Ag3PrBi2 (P-3m1)

This crystal was modelled from Li3PrBi2 (P-3m1) by replacing Li by Ag.

How was it computed?
PBEsol: plane-wave DFT (VASP), gave the structure
PBEsol+SOC: plane-wave DFT (VASP), at the PBEsol geometry
MACE-MPA-0: machine-learned potential, relaxed for itself

Computing times, on virtual CPUs of a shared Intel Xeon server
Method | k-points | One run
PBEsol (VASP) | 9×9×5 | 4 min on 4 CPUs
PBEsol+SOC (VASP) | 9×9×5 | 9.8 min on 8 CPUs
TASK (VASP) | 9×9×5 | 8.8 min on 6 CPUs
MACE-MPA-0 | n/a | under 1 s on 1 CPU
One run is the wall time to compute the 6-atom cell from scratch, at fixed geometry with those k-points, plus any analysis of its bands, orbitals and charges, which differs between methods.

A machine-learned potential finds that this structure, once disturbed, distorts and gains at least 14 meV per atom. PBEsol: Without U the 4f levels lie too near the Fermi level. PBEsol+SOC: Without U the 4f levels lie too near the Fermi level; the spins' axis needn't be the easy one; such a functional's orbital moments tend to be too small, by 30 to 50% in metallic Fe and Co and several times over in CoO; the orbital moments and any gap depend on which of an open shell's states the run finds, which needn't be the lowest. The density of states is a broadened average over interpolated bands, and can be 20% or more from the value at the Fermi level itself. The spins were started parallel, and another order may lie lower.

What does the calculation predict?
Method | Formation energy (eV/atom) | Spin moment per atom (μB) | Volume per atom (Å³) | Density of states at E_F (states/eV per atom)
PBEsol | −0.232 | 0.35 | 23.50 | 1.69
PBEsol+SOC | n/a | 0.35 | n/a | 1.43
MACE-MPA-0 | −0.244 | n/a | 25.04 | n/a

It has no band gap in PBEsol, and the states at the Fermi level are mainly Pr f. TASK in the program VASP disagrees on the density of states at E_F, giving 0.69 states/eV per atom.

What is known of its stability?
At 0 K, MACE-MPA-0 finds almost no stiffness against one strain.

Where are the atoms?
The crystal is trigonal (P-3m1). Its primitive cell in extended XYZ format, in Å:
6
Lattice="4.7089 0 0 -2.3545 4.078 0 0 0 7.3423" pbc="T T T"
Ag 0 0 0
Ag 0 2.719 1.023
Ag 2.354 1.359 6.319
Pr 0 0 3.671
Bi 0 2.719 5.355
Bi 2.354 1.359 1.987